TaAgAl2 (P3m1)

This crystal was built from TiAgAl2 (P3m1; itself made from Ti by substitution) by replacing Ti by Ta.

Method
PBEsol: plane-wave DFT (our DFT code), gave the structure
r2SCAN+SOC: meta-GGA DFT (our DFT code), at the PBEsol geometry

Computing times, on virtual CPUs of a shared Intel Xeon (Granite Rapids) server
Method | k-points | One run
PBEsol (our DFT code) | 14×14×4 | 33 s on 1 CPU
r2SCAN+SOC (our DFT code) | 14×14×4 | 4 min on 1 CPU
One run is the wall time to compute the 4-atom cell from scratch, at fixed geometry with those k-points, plus any analysis of its bands, orbitals and charges, which differs between methods.

PBEsol: This metal's shear constants change too much with the k-mesh or smearing to give. The plasma energy is the unscreened one, from the bands' slopes on the Fermi surface, which was sampled on a fine grid of its own, and not on the k-mesh. It is not the plasmon's energy, which is shifted by transitions between bands. Among metals that have been measured, Drude fits to optical data mostly come within 10% of such values for simple and noble metals. They are up to about 40% lower for transition metals and their compounds, and lower still for strongly correlated ones. The mean over directions is a root mean square. Spin-orbit coupling can matter with Ta: in tests on metals with 5d elements, it lowered the plasma energy by 5% typically and 17% at most. The product ρλ of resistivity and mean free path follows from the Fermi surface alone, which was sampled on a fine grid of its own, and not on the k-mesh. It assumes one mean free path λ for all electrons, and gives neither ρ nor λ by itself. The smaller it is, the less resistivity a thin film's or wire's surfaces add. As a guide to real films it is rough: among metals that have been measured, fits to resistivity against thickness match it for some, and are larger for most, at times tenfold. The mean over directions is a harmonic one, and can be far from the value in any one direction: here the values in the basal plane and along c differ by a factor of up to 2.0. Spin-orbit coupling can matter with Ta: in tests on W and Pt, it raised ρλ by 10 to 25%.

Properties
Method | Formation energy (eV/atom) | Volume per atom (Å³) | Drude plasma energy (mean over directions), in eV | Resistivity times mean free path, ρλ (mean over directions), in 10⁻¹⁶ Ω m²
PBEsol | 0.037 | 16.53 | 3.80 | 16.0
r2SCAN+SOC | n/a | n/a | 3.65 | 16.9

It has no band gap in PBEsol.

Stability
At 0 K, PBEsol in the program VASP finds no imaginary vibration at the zone centre. In PBEsol it is unstable against its elements.

Structure
The crystal is trigonal (P3m1). Its primitive cell in POSCAR format:
TaAgAl2
1.0
2.8867 0 0
-1.4433 2.4999 0
0 0 9.1628
Al Ta Ag
2 1 1
Direct
0.6667 0.3333 0.1214
0 0 0.8761
0 0 0.3682
0.6667 0.3333 0.6343